Relaxed structures: Zr2MoN3

Films of Zr2MoN3 with (100) faces were cut to different thicknesses. Each has the bulk's composition, and bare surfaces. Indices refer to the conventional cell of the ordered crystal (C2/m). On the hexagonal axes of the simpler crystal in which Zr and Mo aren't told apart, (100) is of the type {10-12}. The in-plane lattice was held at the bulk's, and all atoms relaxed.

Zr2MoN3 (C2/m), relaxed in PBEsol:
{"group": "C2/m", "cell": {"a": 12.215, "b": 3.048, "c": 7.603, "beta": 110.88}, "sites": [["Mo", "4i", 0.1935, 0.5, 0.1422], ["N", "2b", 0, 0.5, 0], ["N", "2c", 0, 0, 0.5], ["N", "4i", 0.1643, 0, 0.3238], ["N", "4i", 0.1782, 0.5, 0.8492], ["Zr", "4i", 0.0342, 0, 0.8136], ["Zr", "4i", 0.1414, 0.5, 0.5345]]}

The (100) surface of Zr2MoN3 (C2/m), 5.7 Å film, relaxed in r2SCAN:
12
Lattice="3.0692 0 0 0 7.6635 0 0 0 17.4171" pbc="T T F"
N 1.535 3.596 6.702
Mo 0 5.093 6.806
N 0 7.46 6.829
Zr 0 1.947 7.075
Zr 1.535 7.139 8.287
N 1.535 1.637 8.709
N 0 5.469 8.709
Zr 1.535 3.8 9.13
Zr 0 1.328 10.342
N 0 3.478 10.588
Mo 0 5.845 10.611
N 1.535 7.342 10.715

The (100) surface of Zr2MoN3 (C2/m), 5.7 Å film, relaxed in PBEsol:
12
Lattice="3.0479 0 0 0 7.6029 0 0 0 17.4171" pbc="T T F"
N 1.524 3.59 6.71
Mo 0 5.074 6.811
N 0 7.363 6.817
Zr 0 1.919 7.083
Zr 1.524 7.077 8.306
N 1.524 1.624 8.709
N 0 5.426 8.709
Zr 1.524 3.774 9.111
Zr 0 1.33 10.334
N 0 3.488 10.6
Mo 0 5.778 10.606
N 1.524 7.262 10.708

The (100) surface of Zr2MoN3 (C2/m), 11.4 Å film, relaxed in r2SCAN:
24
Lattice="3.0692 0 0 0 7.6635 0 0 0 23.1237" pbc="T T F"
N 1.535 3.612 6.622
Mo 0 5.041 6.763
N 0 7.396 6.784
Zr 0 1.885 7.042
Zr 1.535 7.095 8.255
N 1.535 1.668 8.636
N 0 5.457 8.761
Zr 1.535 3.89 9.055
Zr 0 1.292 10.318
N 1.535 7.245 10.593
N 0 3.524 10.709
Mo 0 5.719 10.923
Mo 1.535 3.025 12.201
N 1.535 5.22 12.415
N 0 1.498 12.531
Zr 1.535 7.451 12.806
Zr 0 4.853 14.068
N 1.535 3.287 14.363
N 0 7.076 14.487
Zr 0 1.649 14.869
Zr 1.535 6.858 16.082
N 1.535 1.347 16.34
Mo 1.535 3.703 16.361
N 0 5.132 16.501

The (100) surface of Zr2MoN3 (C2/m), 11.4 Å film, relaxed in PBEsol:
24
Lattice="3.0479 0 0 0 7.6029 0 0 0 23.1237" pbc="T T F"
N 1.524 3.59 6.671
Mo 0 5.021 6.806
N 0 7.282 6.796
Zr 0 1.854 7.068
Zr 1.524 7.024 8.297
N 1.524 1.629 8.657
N 0 5.398 8.79
Zr 1.524 3.834 9.068
Zr 0 1.272 10.32
N 1.524 7.175 10.602
N 0 3.495 10.729
Mo 0 5.668 10.92
Mo 1.524 3.007 12.203
N 1.524 5.18 12.395
N 0 1.5 12.522
Zr 1.524 7.403 12.804
Zr 0 4.841 14.056
N 1.524 3.277 14.334
N 0 7.046 14.467
Zr 0 1.651 14.827
Zr 1.524 6.82 16.056
N 1.524 1.393 16.328
Mo 1.524 3.653 16.318
N 0 5.085 16.453

The (100) surface of Zr2MoN3 (C2/m), 17.1 Å film, relaxed in r2SCAN:
36
Lattice="3.0692 0 0 0 7.6635 0 0 0 28.8304" pbc="T T F"
N 1.535 3.629 6.599
Mo 0 5.056 6.741
N 0 7.415 6.766
Zr 0 1.907 7.021
Zr 1.535 7.11 8.228
N 1.535 1.681 8.614
N 0 5.469 8.738
Zr 1.535 3.906 9.037
Zr 0 1.307 10.301
N 1.535 7.262 10.568
N 0 3.536 10.684
Mo 0 5.735 10.892
Mo 1.535 3.043 12.172
N 1.535 5.22 12.373
N 0 1.514 12.52
Zr 1.535 7.459 12.789
Zr 0 4.848 14.026
N 1.535 3.275 14.415
N 0 7.106 14.415
Zr 0 1.701 14.804
Zr 1.535 6.753 16.041
N 0 5.035 16.31
N 1.535 1.329 16.458
Mo 1.535 3.507 16.659
Mo 0 0.815 17.938
N 0 3.013 18.147
N 1.535 6.951 18.262
Zr 0 5.242 18.53
Zr 1.535 2.643 19.794
N 0 1.081 20.093
N 1.535 4.868 20.216
Zr 1.535 7.103 20.602
Zr 0 4.642 21.809
Mo 0 1.493 22.089
N 0 6.798 22.065
N 1.535 2.921 22.232

The (100) surface of Zr2MoN3 (C2/m), 17.1 Å film, relaxed in PBEsol:
36
Lattice="3.0479 0 0 0 7.6029 0 0 0 28.8304" pbc="T T F"
N 1.524 3.586 6.672
Mo 0 5.019 6.809
N 0 7.278 6.801
Zr 0 1.859 7.071
Zr 1.524 7.023 8.292
N 1.524 1.625 8.658
N 0 5.392 8.792
Zr 1.524 3.831 9.073
Zr 0 1.267 10.325
N 1.524 7.172 10.599
N 0 3.49 10.73
Mo 0 5.665 10.913
Mo 1.524 3.006 12.198
N 1.524 5.165 12.383
N 0 1.501 12.536
Zr 1.524 7.4 12.805
Zr 0 4.814 14.031
N 1.524 3.249 14.415
N 0 7.05 14.415
Zr 0 1.684 14.799
Zr 1.524 6.701 16.025
N 0 4.997 16.295
N 1.524 1.333 16.447
Mo 1.524 3.492 16.633
Mo 0 0.833 17.918
N 0 3.007 18.101
N 1.524 6.929 18.231
Zr 0 5.23 18.506
Zr 1.524 2.667 19.757
N 0 1.106 20.038
N 1.524 4.873 20.172
Zr 1.524 7.078 20.538
Zr 0 4.639 21.759
Mo 0 1.479 22.021
N 0 6.823 22.03
N 1.524 2.912 22.159
